Computed properties of Cs2KRhH6 (Fm-3m)

Cs2KRhH6 was derived from Cs2KIrH6 (Fm-3m) by replacing Ir by Rh.

How was it computed?
Our DFT code relaxed the cell in r2SCAN, with our DFT code's soft PAW datasets, plane waves to 500 eV, Gaussian smearing of 0.1 eV. A copy was also relaxed with the hybrid HSE06 (our DFT code), PBEsol (VASP) and the machine-learned potential MACE-MPA-0.

Computing times, on virtual CPUs of a shared AMD EPYC server
Method | k-points | One run
r2SCAN (our DFT code) | 6×6×6 | 21 s on 1 CPU
r2SCAN (VASP) | 6×6×6 | not given
PBEsol (VASP) | 6×6×6 | not given
r2SCAN+rVV10 (our DFT code) | 6×6×6 | 15 s on 1 CPU
r2SCAN+SOC (VASP) | 6×6×6 | not given
LMBJ (VASP) | 6×6×6 | not given
DD-RSH-CAM (VASP) | 3×3×3 | not given
HSE06 (our DFT code) | 6×6×6 | 32 s on 4 CPUs
MACE-MPA-0 | n/a | 1 s on 1 CPU
PBEsol+DMFT (w2dynamics) | 8×8×8 | not given
One run is the wall time to compute the 10-atom cell from scratch, at fixed geometry with those k-points, plus any analysis of its bands, orbitals and charges, which differs between methods. One run of DD-RSH-CAM (VASP) leaves out the run for its permittivity. DMFT's k-points and times are for primitive cells, which can have fewer atoms, and one run covers its bands and all the iterations of its loop.

Where are the atoms?
The crystal is cubic (Fm-3m). Its primitive cell in POSCAR format:
Cs2KRhH6
1.0
0 4.4243 4.4243
4.4243 0 4.4243
4.4243 4.4243 0
H K Cs Rh
6 1 2 1
Direct
0.6897 0.3103 0.3103
0.3103 0.6897 0.6897
0.3103 0.6897 0.3103
0.6897 0.3103 0.6897
0.3103 0.3103 0.6897
0.6897 0.6897 0.3103
0 0 0
0.25 0.25 0.25
0.75 0.75 0.75
0.5 0.5 0.5

K has 6 H at 2.75 Å.

What does the calculation predict?
Property | r2SCAN | HSE06 | PBEsol | MACE-MPA-0
Band gap (eV) | 2.97 | 4.09 | 2.56 | n/a
Formation energy (eV/atom) | −0.395 | −0.383 | −0.354 | −0.340
Volume per atom (Å³) | 17.32 | 17.47 | 16.71 | 17.21
Bulk modulus (GPa) | n/a | 22 | 24 | 29
Harmonic-mean electron mass (m_e) | 0.797 | 0.763 | 0.809 | n/a
Shear modulus (GPa) | n/a | 12 | 13 | 12

In r2SCAN the gap is indirect; the valence edge is mainly Rh d. The hybrid DD-RSH-CAM in the program VASP disagrees on the band gap, giving 5.66 eV. LMBJ in the program VASP disagrees on the harmonic-mean electron mass, giving 1.017 m_e. Dynamical mean-field theory (PBEsol+DMFT in w2dynamics; U = 4.5 eV and J = 0.67 eV on Rh d) describes the paramagnet at 600 K. Such results depend on U and J, and a gap is typically 0.6 eV off. The paramagnet is an insulator, whose states are 54% Rh d just below the gap and 20% just above. It has a gap of about 2.8 eV and no large unscreened d moment.

What is known of its stability?
At 0 K, r2SCAN finds no imaginary vibration at the zone centre.